Relaxed structures: CuIn

In CuIn, every In atom was replaced by Sn or Bi. Each began in the structure of CuIn, and the atoms and the lattice relaxed within its symmetry.

CuIn (R-3m), unstable to distortion according to a learned potential, relaxed in PBE+SOC (SIESTA):
{"group": "R-3m", "cell": {"a": 3.158, "c": 12.936}, "sites": [["Cu", "3b", 0, 0, 0.5], ["In", "3a", 0, 0, 0]]}

CuSn (R-3m), unstable to distortion according to a learned potential, relaxed in PBE+SOC (SIESTA):
{"group": "R-3m", "cell": {"a": 3.304, "c": 12.313}, "sites": [["Cu", "3b", 0, 0, 0.5], ["Sn", "3a", 0, 0, 0]]}

CuBi (R-3m), unstable to distortion according to a learned potential, relaxed in r2SCAN (VASP):
{"group": "R-3m", "cell": {"a": 3.94, "c": 9.645}, "sites": [["Bi", "3a", 0, 0, 0], ["Cu", "3b", 0, 0, 0.5]]}

CuBi (R-3m), held on the lattice of CuIn, relaxed in r2SCAN (VASP):
{"group": "R-3m", "cell": {"a": 3.133, "c": 12.565}, "sites": [["Bi", "3a", 0, 0, 0], ["Cu", "3b", 0, 0, 0.5]]}

CuBi (R-3m), held on the lattice of CuIn, relaxed in PBE+SOC (SIESTA):
{"group": "R-3m", "cell": {"a": 3.158, "c": 12.937}, "sites": [["Bi", "3a", 0, 0, 0], ["Cu", "3b", 0, 0, 0.5]]}
